Relaxed structures: Ni2Cu2N

A uniaxial stress strained Ni2Cu2N along [110]. Positive strain is tensile. The atoms and the rest of the lattice relaxed, so that the only stress is the imposed one.

Ni2Cu2N (P4/mmm), -0.8% uniaxial strain along [110], spin-polarized, relaxed in PBEsol:
{"group": "Cmmm", "cell": {"a": 5.289, "b": 5.357, "c": 3.645}, "sites": [["Cu", "4f", 0.25, 0.25, 0.5], ["N", "2c", 0, 0.5, 0.5], ["Ni", "2a", 0, 0, 0], ["Ni", "2b", 0, 0.5, 0]]}

Ni2Cu2N (P4/mmm), +0.8% uniaxial strain along [110], spin-polarized, relaxed in PBEsol:
{"group": "Cmmm", "cell": {"a": 5.308, "b": 5.375, "c": 3.637}, "sites": [["Cu", "4f", 0.25, 0.25, 0.5], ["N", "2c", 0, 0.5, 0.5], ["Ni", "2a", 0, 0, 0], ["Ni", "2b", 0, 0.5, 0]]}

Ni2Cu2N (P4/mmm), +1.6% uniaxial strain along [110], spin-polarized, relaxed in PBEsol:
{"group": "Cmmm", "cell": {"a": 5.284, "b": 5.417, "c": 3.633}, "sites": [["Cu", "4f", 0.25, 0.25, 0.5], ["N", "2c", 0, 0.5, 0.5], ["Ni", "2a", 0, 0, 0], ["Ni", "2b", 0, 0.5, 0]]}

Ni2Cu2N (P4/mmm), +1.6% uniaxial strain along [110], other dimensions held, spin-polarized, relaxed in PBEsol:
{"group": "Cmmm", "cell": {"a": 5.332, "b": 5.417, "c": 3.641}, "sites": [["Cu", "4f", 0.25, 0.25, 0.5], ["N", "2c", 0, 0.5, 0.5], ["Ni", "2a", 0, 0, 0], ["Ni", "2b", 0, 0.5, 0]]}
